Relaxed structures: GeHfSiO6

In GeHfSiO6, every Ge atom was replaced by C or Sn. Each began in the structure of GeHfSiO6, and the atoms and the lattice relaxed within its symmetry.

SnHfSiO6 (P1), held on the lattice of GeHfSiO6, relaxed in PBEsol (VASP):
9
Lattice="0.1405 -3.0805 4.6747 0.0255 2.4218 4.3018 -5.82 0.1282 -0.0387" pbc="T T T"
O -0.092 -0.789 1.698
Hf -0.841 1.016 1.797
Si -4.802 -1.49 2.519
O -2.112 1.134 3.224
O -4.628 -0.793 3.998
Sn -2.887 -0.052 4.521
O -1.672 -1.496 4.908
O -3.293 1.039 6.102
O -5.197 -0.626 6.966
